Crystal record: Ti2Pt2NiCuZn2 (P-4m2)

The starting structure is a calculated one from the Open Quantum Materials Database.

r2SCAN: meta-GGA DFT (our DFT code), gave the structure
HSE06: hybrid DFT (our DFT code), relaxed for itself
PBEsol: plane-wave DFT (our DFT code), relaxed for itself
LDA: plane-wave DFT (Quantum ESPRESSO), at the r2SCAN geometry

Computing times, on virtual CPUs of a shared AMD EPYC server
Method | k-points | One run
r2SCAN (our DFT code) | 9×9×6 | 64 s on 1 CPU
r2SCAN (VASP) | 9×9×6 | not given
PBEsol (our DFT code) | 9×9×6 | 56 s on 1 CPU
LDA (Quantum ESPRESSO) | 9×9×6 | not given
r2SCAN (our DFT code, second run) | 9×9×6 | 48 s on 1 CPU
HSE06 (our DFT code) | 7×7×5 | 69 s on 4 CPUs
One run is the wall time to compute the 8-atom cell from scratch, at fixed geometry with those k-points, plus any analysis of its bands, orbitals and charges, which differs between methods.

The properties listed below are for a state with no moment on Ni. HSE06 tends to make a metal's bands too wide and its moments too large, so a GGA is often nearer to measurement. The density of states is a broadened average over interpolated bands, and can be 20% or more from the value at the Fermi level itself.

Property | Method and value
Formation energy (eV/atom) | r2SCAN gives −0.593, HSE06 gives −0.617, PBEsol gives −0.555
Volume per atom (Å³) | r2SCAN gives 13.92, HSE06 gives 14.01, PBEsol gives 13.71
Bulk modulus (GPa) | PBEsol gives 185
Density of states at E_F (states/eV per atom) | r2SCAN gives 0.69, HSE06 gives 0.56, PBEsol gives 0.75, LDA gives 0.76
Shear modulus (GPa) | PBEsol gives 31
Debye temperature from elasticity (K) | PBEsol gives 235
Highest phonon at Γ (cm⁻¹) | PBEsol gives 261

It has no band gap in r2SCAN. It has none in HSE06 either. The hybrid HSEsol+SOC in our DFT code has no result, as it relaxes the crystal to another structure. The machine-learned potential PET-OMat-S has no result, as it relaxes the crystal to another structure.

At 0 K, PBEsol finds no imaginary vibration at the zone centre.

The crystal is tetragonal (P-4m2). Its primitive cell in extended XYZ format, in Å:
8
Lattice="4.2718 0 0 0 4.2718 0 0 0 6.1011" pbc="T T T"
Ti 0 2.136 1.487
Ti 2.136 0 4.614
Ni 0 0 0
Cu 2.136 2.136 3.051
Zn 0 2.136 4.572
Zn 2.136 0 1.529
Pt 2.136 2.136 0
Pt 0 0 3.051